Relaxed structures: TiRuAl5

In TiRuAl5, one Ti atom in 4 was replaced by Zr, Nb or Hf. All runs used one cell of 28 atoms, in which the atoms and the lattice relaxed.

TiRuAl5 (P4/mmm), relaxed in r2SCAN+SOC:
{"group": "P4/mmm", "cell": {"a": 4.115, "c": 6.621}, "sites": [["Al", "1c", 0.5, 0.5, 0], ["Al", "4i", 0, 0.5, 0.2925], ["Ru", "1b", 0, 0, 0.5], ["Ti", "1a", 0, 0, 0]]}

TiRuAl5 (P4/mmm), relaxed in HSE06:
{"group": "P4/mmm", "cell": {"a": 4.1, "c": 6.638}, "sites": [["Al", "1c", 0.5, 0.5, 0], ["Al", "4i", 0, 0.5, 0.2936], ["Ru", "1b", 0, 0, 0.5], ["Ti", "1a", 0, 0, 0]]}

Zr substituting for Ti in TiRuAl5 (P4/mmm), 1 in 4, relaxed in r2SCAN:
{"group": "I4/mmm", "cell": {"a": 8.259, "c": 13.344}, "sites": [["Al", "8h", 0.2474, 0.2474, 0.5], ["Al", "16n", 0, 0.2495, 0.3537], ["Al", "16n", 0, 0.2522, 0.1486], ["Ru", "4d", 0, 0.5, 0.25], ["Ru", "4e", 0, 0, 0.2503], ["Ti", "2b", 0, 0, 0.5], ["Ti", "4c", 0, 0.5, 0], ["Zr", "2a", 0, 0, 0]]}

Zr substituting for Ti in TiRuAl5 (P4/mmm), 1 in 4, relaxed in PBEsol:
{"group": "I4/mmm", "cell": {"a": 8.231, "c": 13.335}, "sites": [["Al", "8h", 0.2475, 0.2475, 0.5], ["Al", "16n", 0, 0.2495, 0.354], ["Al", "16n", 0, 0.2521, 0.1482], ["Ru", "4d", 0, 0.5, 0.25], ["Ru", "4e", 0, 0, 0.2503], ["Ti", "2b", 0, 0, 0.5], ["Ti", "4c", 0, 0.5, 0], ["Zr", "2a", 0, 0, 0]]}

Zr substituting for Ti in TiRuAl5 (P4/mmm), 1 in 4, relaxed in r2SCAN+SOC:
{"group": "I4/mmm", "cell": {"a": 8.259, "c": 13.345}, "sites": [["Al", "8h", 0.2474, 0.2474, 0.5], ["Al", "16n", 0, 0.2495, 0.3537], ["Al", "16n", 0, 0.2523, 0.1486], ["Ru", "4d", 0, 0.5, 0.25], ["Ru", "4e", 0, 0, 0.2502], ["Ti", "2b", 0, 0, 0.5], ["Ti", "4c", 0, 0.5, 0], ["Zr", "2a", 0, 0, 0]]}

Zr substituting for Ti in TiRuAl5 (P4/mmm), 1 in 4, relaxed in HSE06:
{"group": "I4/mmm", "cell": {"a": 8.233, "c": 13.368}, "sites": [["Al", "8h", 0.2473, 0.2473, 0.5], ["Al", "16n", 0, 0.2493, 0.353], ["Al", "16n", 0, 0.2524, 0.1492], ["Ru", "4d", 0, 0.5, 0.25], ["Ru", "4e", 0, 0, 0.2499], ["Ti", "2b", 0, 0, 0.5], ["Ti", "4c", 0, 0.5, 0], ["Zr", "2a", 0, 0, 0]]}

Nb substituting for Ti in TiRuAl5 (P4/mmm), 1 in 4, relaxed in r2SCAN:
{"group": "I4/mmm", "cell": {"a": 8.221, "c": 13.288}, "sites": [["Al", "8h", 0.2494, 0.2494, 0.5], ["Al", "16n", 0, 0.2501, 0.1472], ["Al", "16n", 0, 0.2502, 0.3541], ["Nb", "2a", 0, 0, 0], ["Ru", "4d", 0, 0.5, 0.25], ["Ru", "4e", 0, 0, 0.2503], ["Ti", "2b", 0, 0, 0.5], ["Ti", "4c", 0, 0.5, 0]]}

Nb substituting for Ti in TiRuAl5 (P4/mmm), 1 in 4, relaxed in PBEsol:
{"group": "I4/mmm", "cell": {"a": 8.199, "c": 13.273}, "sites": [["Al", "8h", 0.2494, 0.2494, 0.5], ["Al", "16n", 0, 0.2501, 0.3543], ["Al", "16n", 0, 0.2502, 0.1468], ["Nb", "2a", 0, 0, 0], ["Ru", "4d", 0, 0.5, 0.25], ["Ru", "4e", 0, 0, 0.2501], ["Ti", "2b", 0, 0, 0.5], ["Ti", "4c", 0, 0.5, 0]]}

Nb substituting for Ti in TiRuAl5 (P4/mmm), 1 in 4, relaxed in r2SCAN+SOC:
{"group": "I4/mmm", "cell": {"a": 8.221, "c": 13.287}, "sites": [["Al", "8h", 0.2494, 0.2494, 0.5], ["Al", "16n", 0, 0.2501, 0.1472], ["Al", "16n", 0, 0.2502, 0.3541], ["Nb", "2a", 0, 0, 0], ["Ru", "4d", 0, 0.5, 0.25], ["Ru", "4e", 0, 0, 0.2504], ["Ti", "2b", 0, 0, 0.5], ["Ti", "4c", 0, 0.5, 0]]}

Nb substituting for Ti in TiRuAl5 (P4/mmm), 1 in 4, relaxed in HSE06:
{"group": "I4/mmm", "cell": {"a": 8.194, "c": 13.312}, "sites": [["Al", "8h", 0.2495, 0.2495, 0.5], ["Al", "16n", 0, 0.2501, 0.3534], ["Al", "16n", 0, 0.2501, 0.1479], ["Nb", "2a", 0, 0, 0], ["Ru", "4d", 0, 0.5, 0.25], ["Ru", "4e", 0, 0, 0.25], ["Ti", "2b", 0, 0, 0.5], ["Ti", "4c", 0, 0.5, 0]]}

Hf substituting for Ti in TiRuAl5 (P4/mmm), 1 in 4, relaxed in r2SCAN:
{"group": "I4/mmm", "cell": {"a": 8.258, "c": 13.306}, "sites": [["Al", "8h", 0.2482, 0.2482, 0.5], ["Al", "16n", 0, 0.2494, 0.3536], ["Al", "16n", 0, 0.2523, 0.148], ["Hf", "2a", 0, 0, 0], ["Ru", "4d", 0, 0.5, 0.25], ["Ru", "4e", 0, 0, 0.2497], ["Ti", "2b", 0, 0, 0.5], ["Ti", "4c", 0, 0.5, 0]]}

Hf substituting for Ti in TiRuAl5 (P4/mmm), 1 in 4, relaxed in PBEsol:
{"group": "I4/mmm", "cell": {"a": 8.232, "c": 13.301}, "sites": [["Al", "8h", 0.2482, 0.2482, 0.5], ["Al", "16n", 0, 0.2495, 0.3539], ["Al", "16n", 0, 0.2521, 0.1478], ["Hf", "2a", 0, 0, 0], ["Ru", "4d", 0, 0.5, 0.25], ["Ru", "4e", 0, 0, 0.2499], ["Ti", "2b", 0, 0, 0.5], ["Ti", "4c", 0, 0.5, 0]]}

Hf substituting for Ti in TiRuAl5 (P4/mmm), 1 in 4, relaxed in r2SCAN+SOC:
{"group": "I4/mmm", "cell": {"a": 8.258, "c": 13.304}, "sites": [["Al", "8h", 0.2482, 0.2482, 0.5], ["Al", "16n", 0, 0.2493, 0.3536], ["Al", "16n", 0, 0.2523, 0.148], ["Hf", "2a", 0, 0, 0], ["Ru", "4d", 0, 0.5, 0.25], ["Ru", "4e", 0, 0, 0.2496], ["Ti", "2b", 0, 0, 0.5], ["Ti", "4c", 0, 0.5, 0]]}

Hf substituting for Ti in TiRuAl5 (P4/mmm), 1 in 4, relaxed in HSE06:
{"group": "I4/mmm", "cell": {"a": 8.235, "c": 13.335}, "sites": [["Al", "8h", 0.2478, 0.2478, 0.5], ["Al", "16n", 0, 0.2492, 0.3528], ["Al", "16n", 0, 0.2527, 0.1487], ["Hf", "2a", 0, 0, 0], ["Ru", "4d", 0, 0.5, 0.25], ["Ru", "4e", 0, 0, 0.2492], ["Ti", "2b", 0, 0, 0.5], ["Ti", "4c", 0, 0.5, 0]]}
